Computed properties of VCo3Se4 (P-43m)

The starting structure is a calculated one from the Alexandria database (agm002245405).

Method
Structure relaxed by r2SCAN in our DFT code. Also run on that structure: rMGGAC (VASP). Relaxed separately: PBEsol (our DFT code) and the machine-learned potential PET-OMat-S.

Computing times, on virtual CPUs of a shared AMD EPYC server
Method | k-points | One run
r2SCAN (our DFT code) | 7×7×7 | 46 s on 1 CPU
r2SCAN (VASP) | 7×7×7 | not given
PBEsol (our DFT code) | 7×7×7 | 21 s on 1 CPU
rMGGAC (VASP) | 7×7×7 | not given
rSCAN (VASP) | 7×7×7 | not given
HSE06 (our DFT code) | 7×7×7 | 52 s on 8 CPUs
PET-OMat-S | n/a | under 1 s on 1 CPU
PBEsol+DMFT (w2dynamics) | 10×10×10 | not given
One run is the wall time to compute the 8-atom cell from scratch, at fixed geometry with those k-points, plus any analysis of its bands, orbitals and charges, which differs between methods. DMFT's k-points and times are for primitive cells, which can have fewer atoms, and one run covers its bands and all the iterations of its loop.

The properties listed below are for a state with no moment on Co. rMGGAC is the meta-GGA MGGAC with a revised correlation, which also depends on the kinetic energy density. The density of states is a broadened average over interpolated bands, and can be 20% or more from the value at the Fermi level itself.

Structure
The crystal is cubic (P-43m). Its primitive cell in POSCAR format:
VCo3Se4
1.0
5.2968 0 0
0 5.2968 0
0 0 5.2968
V Co Se
1 3 4
Direct
0.5 0.5 0.5
0 0.5 0.5
0.5 0 0.5
0.5 0.5 0
0.2438 0.2438 0.2438
0.2438 0.7562 0.7562
0.7562 0.7562 0.2438
0.7562 0.2438 0.7562

Properties
Property | r2SCAN | PBEsol | PET-OMat-S | rMGGAC
Formation energy (eV/atom) | −0.309 | −0.359 | −0.329 | n/a
Volume per atom (Å³) | 18.58 | 17.89 | 19.82 | n/a
Bulk modulus (GPa) | n/a | 61 | 33 | n/a
Density of states at E_F (states/eV per atom) | 0.63 | 0.63 | n/a | 0.71
Shear modulus (GPa) | n/a | 20 | 6 | n/a
Debye temperature from elasticity (K) | n/a | 228 | 123 | n/a

It has no band gap in r2SCAN, and the states at the Fermi level are mainly Co d. The hybrid HSE06 in our DFT code disagrees on the formation energy, giving −0.103 eV/atom. Dynamical mean-field theory (PBEsol+DMFT in w2dynamics; U = 7.3 eV and J = 0.88 eV on Co d; U = 4.9 eV and J = 0.64 eV on V d; a static U of 3 eV on Se p) describes the paramagnet at 600 K. Such results depend on U and J, and some true Mott insulators stay metals. The paramagnet is a semimetal, or has a gap too narrow to survive at this temperature. It has no large unscreened d moment.

Stability
At 0 K, r2SCAN finds no imaginary vibration at the zone centre, though the hybrid HSE06 in our DFT code finds it unstable, with imaginary vibration at the zone centre (down to 84i cm⁻¹).